Relaxed structures: Ti3Hf2C2N3

One point defect at a time was put into Ti3Hf2C2N3: C vacancy (site 2 of 2); N vacancy (site 3 of 3); Ti vacancy (site 3 of 3). The perfect cell has 40 atoms. Its lattice was held, and the atoms relaxed.

A neutral C vacancy (site 2 of 2) in Ti3Hf2C2N3 (R3m), 40-atom cell, relaxed in PBEsol:
{"group": "R3m", "cell": {"a": 6.2, "c": 37.708}, "sites": [["C", "3a", 0, 0, 0.5011], ["C", "9b", 0.1669, 0.3338, 0.8345], ["C", "9b", 0.1672, 0.3344, 0.6363], ["Hf", "3a", 0, 0, 0.6017], ["Hf", "3a", 0, 0, 0.7994], ["Hf", "9b", 0.0045, 0.5023, 0.6002], ["Hf", "9b", 0.1668, 0.3336, 0.1326], ["N", "3a", 0, 0, 0.0964], ["N", "3a", 0, 0, 0.7002], ["N", "3a", 0, 0, 0.9002], ["N", "9b", 0.1667, 0.3334, 0.43], ["N", "9b", 0.167, 0.334, 0.2323], ["N", "9b", 0.1678, 0.3356, 0.0338], ["Ti", "3a", 0, 0, 0.0012], ["Ti", "3a", 0, 0, 0.1995], ["Ti", "3a", 0, 0, 0.3969], ["Ti", "9b", 0.0021, 0.501, 0.1996], ["Ti", "9b", 0.1671, 0.3342, 0.7309], ["Ti", "9b", 0.1745, 0.349, 0.3367]]}

A neutral N vacancy (site 3 of 3) in Ti3Hf2C2N3 (R3m), 40-atom cell, relaxed in PBEsol:
{"group": "R3m", "cell": {"a": 6.2, "c": 37.708}, "sites": [["C", "3a", 0, 0, 0.3023], ["C", "3a", 0, 0, 0.5012], ["C", "9b", 0.0007, 0.5004, 0.5017], ["C", "9b", 0.1667, 0.3334, 0.6365], ["Hf", "3a", 0, 0, 0.6009], ["Hf", "3a", 0, 0, 0.8002], ["Hf", "9b", 0.001, 0.5005, 0.799], ["Hf", "9b", 0.1688, 0.3377, 0.9352], ["N", "3a", 0, 0, 0.0962], ["N", "3a", 0, 0, 0.7008], ["N", "9b", 0.0005, 0.5002, 0.701], ["N", "9b", 0.1668, 0.3337, 0.2325], ["N", "9b", 0.1672, 0.3345, 0.4297], ["Ti", "3a", 0, 0, 0.0014], ["Ti", "3a", 0, 0, 0.1994], ["Ti", "3a", 0, 0, 0.3974], ["Ti", "9b", 0.0007, 0.5004, 0.3978], ["Ti", "9b", 0.0144, 0.5072, 0.1987], ["Ti", "9b", 0.1677, 0.3354, 0.335]]}

A neutral Ti vacancy (site 3 of 3) in Ti3Hf2C2N3 (R3m), 40-atom cell, relaxed in PBEsol:
{"group": "R3m", "cell": {"a": 6.2, "c": 37.708}, "sites": [["C", "3a", 0, 0, 0.3026], ["C", "3a", 0, 0, 0.5016], ["C", "9b", 0.0102, 0.5051, 0.5006], ["C", "9b", 0.1683, 0.3366, 0.6365], ["Hf", "3a", 0, 0, 0.6015], ["Hf", "3a", 0, 0, 0.7984], ["Hf", "9b", 0.0042, 0.5021, 0.8009], ["Hf", "9b", 0.1689, 0.3379, 0.9324], ["N", "3a", 0, 0, 0.097], ["N", "3a", 0, 0, 0.7009], ["N", "3a", 0, 0, 0.8983], ["N", "9b", 0.0017, 0.5009, 0.0965], ["N", "9b", 0.1667, 0.3334, 0.0341], ["N", "9b", 0.1736, 0.3472, 0.234], ["Ti", "3a", 0, 0, 0.0013], ["Ti", "3a", 0, 0, 0.3984], ["Ti", "9b", 0.0012, 0.5006, 0.0015], ["Ti", "9b", 0.1676, 0.3351, 0.7313], ["Ti", "9b", 0.1676, 0.3351, 0.5326]]}
